Relaxed structures: NiCo2S4

Biaxial strain was applied to NiCo2S4 in the (110) plane. Positive strain is tensile. Indices refer to the conventional cell of the ordered crystal (I41/amd). On the cubic axes of the simpler crystal in which Co and Ni aren't told apart, (110) is of the type {100}. The atoms and the rest of the lattice relaxed, so that the only stress is the imposed one.

NiCo2S4 (Fd-3m), -1.2% biaxial strain in the (110) plane, relaxed in PBEsol (VASP):
{"group": "I4_1/amd", "origin": 2, "cell": {"a": 6.424, "c": 9.293}, "sites": [["Co", "8d", 0, 0, 0.5], ["Ni", "4a", 0, 0.25, 0.875], ["S", "16h", 0, 0.0153, 0.2615]]}

NiCo2S4 (Fd-3m), -2.4% biaxial strain in the (110) plane, relaxed in PBEsol (VASP):
{"group": "I4_1/amd", "origin": 2, "cell": {"a": 6.346, "c": 9.395}, "sites": [["Co", "8d", 0, 0, 0.5], ["Ni", "4a", 0, 0.25, 0.875], ["S", "16h", 0, 0.0122, 0.264]]}

NiCo2S4 (Fd-3m), -3.6% biaxial strain in the (110) plane, relaxed in PBEsol (VASP):
{"group": "I4_1/amd", "origin": 2, "cell": {"a": 6.268, "c": 9.501}, "sites": [["Co", "8d", 0, 0, 0.5], ["Ni", "4a", 0, 0.25, 0.875], ["S", "16h", 0, 0.0091, 0.2666]]}

NiCo2S4 (Fd-3m), -3.6% biaxial strain in the (110) plane, other dimensions held, relaxed in PBEsol (VASP):
{"group": "I4_1/amd", "origin": 2, "cell": {"a": 6.268, "c": 9.196}, "sites": [["Co", "8d", 0, 0, 0.5], ["Ni", "4a", 0, 0.25, 0.875], ["S", "16h", 0, 0.012, 0.2628]]}
